LaLuSc2O6 (P-3m1)

This crystal was modelled from LaYAl2O6 (P-3m1; itself made from YAlO3 by substitution) by replacing Al by Sc, then replacing Y by Lu.

How was it computed?
We optimised the atoms and lattice with plane-wave LDA in GPAW, keeping the symmetry. We then ran the hybrid PBEsol0 (VASP) on the result. For comparison we relaxed it with the machine-learned potential MACE-MPA-0.

Computing times, on virtual CPUs of a shared server
Method | k-points | One run
LDA (GPAW) | 8×8×2 | 4 min on 4 CPUs
PBEsol0 (VASP) | 5×5×1 | not given
MACE-MPA-0 | n/a | under 1 s on 1 CPU
One run is the wall time to compute the 10-atom cell from scratch, at fixed geometry with those k-points, plus any analysis of its bands, orbitals and charges, which differs between methods.

A machine-learned potential finds that this structure, once disturbed, distorts and gains at least 9 meV per atom. The PBEsol0 k-mesh misses a band edge, which was reached by a step of 0.37 eV along the LDA bands.

What does the calculation predict?
Method | Band gap (eV) | Formation energy (eV/atom) | Volume per atom (Å³) | Bulk modulus (GPa)
LDA | 3.01 | −3.794 | 13.45 | n/a
PBEsol0 | 5.58 | n/a | n/a | n/a
MACE-MPA-0 | n/a | −3.663 | 14.19 | 144

In LDA the gap is direct; the valence edge is mainly O p; the conduction edge is mainly Sc d.

What is known of its stability?
At 0 K, MACE-MPA-0 finds it unstable, with imaginary vibration in a supercell of 40 atoms (down to 60i cm⁻¹).

Where are the atoms?
The crystal is trigonal (P-3m1). Its primitive cell in fractional coordinates:
a, b, c = 3.588, 3.588, 12.064 Å; α, β, γ = 90°, 90°, 120°
O 0.6667 0.3333 0.9075
O 0.3333 0.6667 0.4254
O 0.3333 0.6667 0.0925
O 0.6667 0.3333 0.5746
O 0 0 0.7378
O 0 0 0.2622
Sc 0.3333 0.6667 0.2604
Sc 0.6667 0.3333 0.7396
Lu 0 0 0.5
La 0 0 0

La has 6 O at 2.35 Å; Lu has 6 O at 2.26 Å; Sc has 5 O at 1.99 to 2.07 Å.